Ba5MgS6 (C2/m)

This crystal was derived from Ca5MgS6 (C2/m) by replacing Ca by Ba.

How was it computed?
The geometry is from r2SCAN (our DFT code, 500 eV cutoff) under symmetry constraints. Single-point runs followed with the hybrid HSE06 (VASP). Values from PBEsol (our DFT code) follow a separate relaxation.

Computing times, on virtual CPUs of a shared AMD EPYC server
Method | k-points | One run
r2SCAN (our DFT code) | 5×5×4 | 1.9 min on 1 CPU
PBEsol (our DFT code) | 5×5×4 | 62 s on 1 CPU
MN12-L (VASP) | 5×5×4 | not given
r2SCAN+D3(BJ)-ATM (our DFT code) | 5×5×4 | 62 s on 1 CPU
M06 (VASP) | 3×3×2 | not given
HSE06 (VASP) | 3×3×2 | not given
One run is the wall time to compute the 12-atom cell from scratch, at fixed geometry with those k-points, plus any analysis of its bands, orbitals and charges, which differs between methods.

A machine-learned potential finds that this structure, once disturbed, distorts and gains at least 10 meV per atom. The formation energy's elemental references include the S8 molecule.

Where are the atoms?
The crystal is monoclinic (C2/m). Its primitive cell in POSCAR format:
Ba5MgS6
1.0
3.8348 -6.6419 -0.0003
3.8348 6.6419 -0.0003
-2.5592 0 7.1949
Mg S Ba
1 6 5
Direct
0.5 0.5 0.5
0.2729 0.2729 0.7327
0.7271 0.7271 0.2673
0.8865 0.5785 0.7352
0.1135 0.4215 0.2648
0.4215 0.1135 0.2648
0.5785 0.8865 0.7352
0 0 0
0.667 0.333 0
0.333 0.667 0
0.8335 0.1665 0.5
0.1665 0.8335 0.5

Ba has 6 S at 3.11 to 3.38 Å; Mg has 6 S at 2.88 to 2.91 Å.

What does the calculation predict?
Property | r2SCAN | HSE06 | PBEsol
Band gap (eV) | 2.56 | 3.15 | 2.03
Formation energy (eV/atom) | −2.213 | n/a | −1.954
Volume per atom (Å³) | 30.54 | n/a | 29.35
Bulk modulus (GPa) | n/a | n/a | 47
Harmonic-mean hole mass (m_e) | 0.63 | n/a | 0.56
Mean electronic permittivity | 4.58 | n/a | 5.24

In r2SCAN the gap is indirect; the valence edge is mainly S p; the conduction edge is mainly Ba d.

What is known of its stability?
At 0 K, r2SCAN finds it unstable, with imaginary vibration at the zone centre (down to 65i cm⁻¹).